Relaxed structures: BaMnFeP2

In BaMnFeP2, one P atom in 10 was replaced by S, Cl or As. All runs used one cell of 25 atoms, in which the atoms and the lattice relaxed.

S substituting for P in BaMnFeP2 (I-4m2), 1 in 10, spin-polarized, relaxed in PBEsol:
25
Lattice="-3.7897 -7.5794 0 -7.5776 3.7888 0 5.6836 1.8953 -6.0382" pbc="T T T"
Ba 1.893 -1.896 -6.037
Ba 1.896 1.897 -6.037
P -3.791 -3.791 -4.126
P 0 -3.79 -4.124
P -3.787 0 -4.126
P 0.002 0.006 -4.127
P -3.79 3.783 -4.127
Fe -5.686 -3.801 -3.009
Fe -1.897 -3.789 -3.018
Mn -7.58 -1.899 -3.016
Mn -3.789 -1.895 -3.02
Mn 0.001 -1.891 -3.016
Fe -5.681 -0.001 -3.018
Fe -1.892 0.011 -3.009
Fe 1.894 0 -3.022
Mn -3.767 1.892 -3.01
Mn -0.022 1.897 -3.01
P -1.909 -5.687 -1.918
P -5.681 -1.899 -1.913
P -1.898 -1.892 -1.913
P -5.669 1.896 -1.918
S -1.894 1.895 -1.93
Ba -7.578 -3.791 -0.001
Ba -7.578 -0.001 -0.012
Ba -0.001 0.001 -0.001

S substituting for P in BaMnFeP2 (I-4m2), 1 in 10, spin-polarized, relaxed in r2SCAN (doubtful):
25
Lattice="-3.9685 -7.9508 0 -7.8951 3.9544 0 5.9318 1.9982 -6.4288" pbc="T T T"
Ba -5.924 -1.994 -6.426
Ba -1.988 -1.994 -6.426
Ba 1.967 -1.962 -6.42
Ba 1.984 1.97 -6.42
P -3.983 -3.974 -4.512
P -0.008 -3.971 -4.496
P -3.929 -0.014 -4.512
P 0.008 -0.007 -4.509
P -3.951 3.97 -4.509
Fe -5.932 -3.956 -3.196
Fe -1.998 -3.971 -3.235
Mn -7.923 -2.004 -3.211
Mn -3.956 -1.994 -3.211
Mn 0.012 -1.984 -3.211
Fe -5.914 -0.017 -3.235
Fe -1.98 -0.032 -3.196
Fe 1.976 0.004 -3.218
Mn -3.926 1.979 -3.234
Mn -0.018 1.984 -3.234
P -2.013 -5.97 -1.932
P -5.935 -1.977 -1.923
P -1.977 -2.011 -1.923
P -5.899 1.982 -1.932
S -1.972 1.981 -1.849
Ba -7.903 -0.017 -0.033

Cl substituting for P in BaMnFeP2 (I-4m2), 1 in 10, spin-polarized, relaxed in PBEsol:
25
Lattice="-3.7919 -7.5802 0 -7.5814 3.789 0 5.6866 1.8956 -6.0359" pbc="T T T"
Ba -1.917 -1.871 -6.023
Ba 1.919 -1.875 -6.021
Ba 1.872 1.875 -6.021
Ba -1.874 5.661 -6.023
P -3.792 -3.791 -4.124
P 0 -3.79 -4.146
P -3.79 0 -4.124
P 0.005 0 -4.125
P -3.796 3.789 -4.125
Fe -5.692 -3.799 -3.007
Fe -1.897 -3.791 -3.024
Mn -7.583 -1.896 -3.017
Mn -3.791 -1.895 -3.022
Mn 0.001 -1.895 -3.017
Fe -5.686 0 -3.024
Fe -1.89 0.008 -3.007
Fe 1.895 0 -3.022
Mn -3.766 1.895 -3.002
Mn -0.024 1.895 -3.002
P -1.913 -5.686 -1.92
P -5.683 -1.898 -1.913
P -1.899 -1.892 -1.913
P -5.67 1.895 -1.92
Cl -1.895 1.895 -1.939
Ba -7.582 -0.001 -0.019

Cl substituting for P in BaMnFeP2 (I-4m2), 1 in 10, spin-polarized, relaxed in r2SCAN (doubtful):
25
Lattice="-3.936 -7.9714 0 -7.8862 3.9928 0 5.9111 1.9893 -6.4782" pbc="T T T"
Ba -2.004 -1.961 -6.462
Ba 1.995 -1.946 -6.461
Ba 1.946 1.943 -6.461
Ba -1.941 5.951 -6.462
P -3.929 -3.959 -4.553
P -3.951 -0.023 -4.553
P 0.02 -0.039 -4.558
P -3.965 4.028 -4.558
P 0.003 -3.987 -4.534
Fe -5.918 -3.895 -3.331
Fe -1.962 -0.086 -3.331
Mn -3.952 2.003 -3.338
Mn 0.007 1.987 -3.338
Fe -1.995 -3.972 -3.222
Mn -7.909 -1.968 -3.228
Mn -3.94 -1.991 -3.216
Mn 0.029 -2.013 -3.228
Fe -5.885 -0.009 -3.222
Fe 1.971 -0.001 -3.24
P -2.011 -5.984 -1.938
P -5.92 -1.993 -1.925
P -1.96 -1.988 -1.925
P -5.87 2.003 -1.938
Cl -1.972 1.995 -1.632
Ba -7.883 0.006 -0.044

As substituting for P in BaMnFeP2 (I-4m2), 1 in 10, spin-polarized, relaxed in PBEsol:
25
Lattice="-3.7838 -7.5826 0 -7.567 3.791 0 5.6754 1.8958 -6.1457" pbc="T T T"
Ba -1.915 -1.871 -6.131
Ba 1.92 -1.873 -6.132
Ba 1.864 1.873 -6.132
Ba -1.869 5.662 -6.131
P -3.781 -3.791 -4.218
P 0 -3.791 -4.201
P -3.787 0 -4.218
P -0.002 -0.008 -4.217
P -3.781 3.799 -4.217
Fe -5.672 -3.767 -3.097
Fe -1.895 -3.793 -3.075
Mn -7.567 -1.894 -3.079
Mn -3.784 -1.896 -3.081
Mn 0 -1.898 -3.079
Fe -5.673 0.002 -3.075
Fe -1.896 -0.025 -3.097
Fe 1.892 0 -3.08
Mn -3.804 1.899 -3.102
Mn 0.021 1.892 -3.102
P -1.89 -5.687 -1.941
P -5.678 -1.893 -1.942
P -1.889 -1.899 -1.942
P -5.677 1.896 -1.941
As -1.892 1.896 -1.801
Ba -7.567 0 -0.008

As substituting for P in BaMnFeP2 (I-4m2), 1 in 10, spin-polarized, relaxed in r2SCAN (doubtful):
25
Lattice="-3.9783 -7.9489 0 -7.9453 3.9688 0 5.9618 1.9901 -6.4599" pbc="T T T"
Ba -5.948 -2.014 -6.43
Ba -2.002 -1.964 -6.43
P -3.942 -3.962 -4.528
P -0.002 -3.973 -4.495
P -4.008 -0.016 -4.528
P 0.021 -0.003 -4.534
P -3.993 3.974 -4.534
Fe -5.966 -3.943 -3.301
Fe -1.984 -0.035 -3.301
Mn -4 1.98 -3.26
Mn 0.028 1.992 -3.26
Fe -1.98 -3.977 -3.185
Mn -7.949 -1.995 -3.231
Mn -3.975 -1.989 -3.225
Mn -0.001 -1.983 -3.231
Fe -5.97 -0.001 -3.185
Fe 1.987 0.001 -3.231
P -1.984 -5.974 -1.94
P -5.959 -2.002 -1.944
P -1.991 -1.976 -1.944
P -5.966 1.997 -1.94
As -1.986 1.986 -1.855
Ba -3.953 -3.963 -0.002
Ba -7.948 -0.005 -0.001
Ba -3.997 -0.015 -0.002
